Relaxed structures: MgSn2O3

Biaxial strain was applied to MgSn2O3 in the (001) plane. Positive strain is tensile. Indices refer to the conventional cell of the ordered crystal (C2/m). The atoms and the rest of the lattice relaxed, so that the only stress is the imposed one.

MgSn2O3 (C2/m), relaxed in HSE06+D3 (VASP):
{"group": "C2/m", "cell": {"a": 9.816, "b": 5.386, "c": 8.17, "beta": 111.36}, "sites": [["Mg", "4i", 0.1257, 0.5, 0.1657], ["O", "4g", 0, 0.2448, 0], ["O", "8j", 0.1365, 0.2453, 0.3492], ["Sn", "4i", 0.0383, 0, 0.8114], ["Sn", "4i", 0.1731, 0.5, 0.5725]]}

MgSn2O3 (C2/m), relaxed in rev-vdW-DF2 (VASP):
{"group": "C2/m", "cell": {"a": 9.894, "b": 5.464, "c": 8.191, "beta": 110.43}, "sites": [["Mg", "4i", 0.1212, 0.5, 0.1668], ["O", "4g", 0, 0.2464, 0], ["O", "8j", 0.1358, 0.2459, 0.3499], ["Sn", "4i", 0.0397, 0, 0.809], ["Sn", "4i", 0.1743, 0.5, 0.5771]]}

MgSn2O3 (C2/m), relaxed in r2SCAN+D3(BJ) (VASP):
{"group": "C2/m", "cell": {"a": 9.77, "b": 5.396, "c": 8.119, "beta": 110.95}, "sites": [["Mg", "4i", 0.1247, 0.5, 0.1664], ["O", "4g", 0, 0.2454, 0], ["O", "8j", 0.1354, 0.2455, 0.3503], ["Sn", "4i", 0.0404, 0, 0.8107], ["Sn", "4i", 0.1735, 0.5, 0.5755]]}

MgSn2O3 (C2/m), -1% biaxial strain in the (001) plane, relaxed in HSE06+D3 (VASP):
{"group": "C2/m", "cell": {"a": 9.718, "b": 5.333, "c": 8.175, "beta": 111.27}, "sites": [["Mg", "4i", 0.1276, 0.5, 0.1657], ["O", "4g", 0, 0.2447, 0], ["O", "8j", 0.1355, 0.2455, 0.3493], ["Sn", "4i", 0.0402, 0, 0.8124], ["Sn", "4i", 0.1725, 0.5, 0.5729]]}

MgSn2O3 (C2/m), -1% biaxial strain in the (001) plane, relaxed in rev-vdW-DF2 (VASP):
{"group": "C2/m", "cell": {"a": 9.795, "b": 5.41, "c": 8.201, "beta": 110.4}, "sites": [["Mg", "4i", 0.1232, 0.5, 0.1668], ["O", "4g", 0, 0.2463, 0], ["O", "8j", 0.1347, 0.246, 0.35], ["Sn", "4i", 0.0418, 0, 0.8102], ["Sn", "4i", 0.1736, 0.5, 0.5774]]}

MgSn2O3 (C2/m), -1% biaxial strain in the (001) plane, relaxed in r2SCAN+D3(BJ) (VASP):
{"group": "C2/m", "cell": {"a": 9.672, "b": 5.342, "c": 8.128, "beta": 110.87}, "sites": [["Mg", "4i", 0.1263, 0.5, 0.1664], ["O", "4g", 0, 0.2454, 0], ["O", "8j", 0.1345, 0.2456, 0.3504], ["Sn", "4i", 0.0423, 0, 0.8117], ["Sn", "4i", 0.1728, 0.5, 0.5759]]}

MgSn2O3 (C2/m), -2% biaxial strain in the (001) plane, relaxed in HSE06+D3 (VASP):
{"group": "C2/m", "cell": {"a": 9.62, "b": 5.279, "c": 8.179, "beta": 111.14}, "sites": [["Mg", "4i", 0.129, 0.5, 0.1658], ["O", "4g", 0, 0.2447, 0], ["O", "8j", 0.1346, 0.2456, 0.3495], ["Sn", "4i", 0.042, 0, 0.8132], ["Sn", "4i", 0.1719, 0.5, 0.5736]]}

MgSn2O3 (C2/m), -2% biaxial strain in the (001) plane, relaxed in rev-vdW-DF2 (VASP):
{"group": "C2/m", "cell": {"a": 9.696, "b": 5.355, "c": 8.209, "beta": 110.33}, "sites": [["Mg", "4i", 0.1248, 0.5, 0.1668], ["O", "4g", 0, 0.2461, 0], ["O", "8j", 0.1337, 0.2462, 0.3502], ["Sn", "4i", 0.0438, 0, 0.8112], ["Sn", "4i", 0.1729, 0.5, 0.5779]]}

MgSn2O3 (C2/m), -2% biaxial strain in the (001) plane, relaxed in r2SCAN+D3(BJ) (VASP):
{"group": "C2/m", "cell": {"a": 9.574, "b": 5.288, "c": 8.135, "beta": 110.73}, "sites": [["Mg", "4i", 0.1276, 0.5, 0.1666], ["O", "4g", 0, 0.2454, 0], ["O", "8j", 0.1336, 0.2458, 0.3506], ["Sn", "4i", 0.0442, 0, 0.8125], ["Sn", "4i", 0.1722, 0.5, 0.5764]]}

MgSn2O3 (C2/m), -3% biaxial strain in the (001) plane, relaxed in HSE06+D3 (VASP):
{"group": "C2/m", "cell": {"a": 9.522, "b": 5.225, "c": 8.176, "beta": 110.91}, "sites": [["Mg", "4i", 0.1303, 0.5, 0.1659], ["O", "4g", 0, 0.2448, 0], ["O", "8j", 0.1338, 0.2458, 0.3498], ["Sn", "4i", 0.0437, 0, 0.8136], ["Sn", "4i", 0.1714, 0.5, 0.5745]]}

MgSn2O3 (C2/m), -3% biaxial strain in the (001) plane, relaxed in rev-vdW-DF2 (VASP):
{"group": "C2/m", "cell": {"a": 9.597, "b": 5.3, "c": 8.215, "beta": 110.18}, "sites": [["Mg", "4i", 0.1261, 0.5, 0.1669], ["O", "4g", 0, 0.2461, 0], ["O", "8j", 0.1327, 0.2463, 0.3503], ["Sn", "4i", 0.0456, 0, 0.812], ["Sn", "4i", 0.1723, 0.5, 0.5785]]}

MgSn2O3 (C2/m), -3% biaxial strain in the (001) plane, relaxed in r2SCAN+D3(BJ) (VASP):
{"group": "C2/m", "cell": {"a": 9.477, "b": 5.234, "c": 8.143, "beta": 110.57}, "sites": [["Mg", "4i", 0.1287, 0.5, 0.1666], ["O", "4g", 0, 0.2454, 0], ["O", "8j", 0.1328, 0.246, 0.3507], ["Sn", "4i", 0.0459, 0, 0.8132], ["Sn", "4i", 0.1716, 0.5, 0.5771]]}

MgSn2O3 (C2/m), -3% biaxial strain in the (001) plane, other dimensions held, relaxed in HSE06+D3 (VASP):
{"group": "C2/m", "cell": {"a": 9.522, "b": 5.225, "c": 8.14, "beta": 110.8}, "sites": [["Mg", "4i", 0.1303, 0.5, 0.1658], ["O", "4g", 0, 0.2448, 0], ["O", "8j", 0.1337, 0.2456, 0.3502], ["Sn", "4i", 0.0438, 0, 0.813], ["Sn", "4i", 0.1716, 0.5, 0.5754]]}

MgSn2O3 (C2/m), -3% biaxial strain in the (001) plane, other dimensions held, relaxed in rev-vdW-DF2 (VASP):
{"group": "C2/m", "cell": {"a": 9.597, "b": 5.3, "c": 8.162, "beta": 109.87}, "sites": [["Mg", "4i", 0.1259, 0.5, 0.1667], ["O", "4g", 0, 0.2461, 0], ["O", "8j", 0.1327, 0.2461, 0.351], ["Sn", "4i", 0.0455, 0, 0.8106], ["Sn", "4i", 0.1726, 0.5, 0.5799]]}

MgSn2O3 (C2/m), -3% biaxial strain in the (001) plane, other dimensions held, relaxed in r2SCAN+D3(BJ) (VASP):
{"group": "C2/m", "cell": {"a": 9.476, "b": 5.234, "c": 8.09, "beta": 110.4}, "sites": [["Mg", "4i", 0.1286, 0.5, 0.1666], ["O", "4g", 0, 0.2453, 0], ["O", "8j", 0.1326, 0.2457, 0.3515], ["Sn", "4i", 0.0461, 0, 0.8122], ["Sn", "4i", 0.172, 0.5, 0.5786]]}
